Relaxed structures: Mg2AsCl

In Mg2AsCl, every Cl atom was replaced by F, Br or I. Each began in the structure of Mg2AsCl, and the atoms and the lattice relaxed within its symmetry.

Mg2AsBr (R3m), relaxed in PBE (ABINIT):
{"group": "R3m", "cell": {"a": 4.41, "c": 21.337}, "sites": [["As", "3a", 0, 0, 0.632], ["Br", "3a", 0, 0, 0.1266], ["Mg", "3a", 0, 0, 0.5159], ["Mg", "3a", 0, 0, 0.9755]]}

Mg2AsI (R3m), relaxed in PBE (ABINIT):
{"group": "R3m", "cell": {"a": 4.461, "c": 23.051}, "sites": [["As", "3a", 0, 0, 0.6309], ["I", "3a", 0, 0, 0.1254], ["Mg", "3a", 0, 0, 0.523], ["Mg", "3a", 0, 0, 0.9707]]}

Mg2AsBr (R3m), held on the lattice of Mg2AsCl, relaxed in PBE (ABINIT):
{"group": "R3m", "cell": {"a": 4.385, "c": 19.79}, "sites": [["As", "3a", 0, 0, 0.3636], ["Br", "3a", 0, 0, 0.8757], ["Mg", "3a", 0, 0, 0.0231], ["Mg", "3a", 0, 0, 0.4876]]}
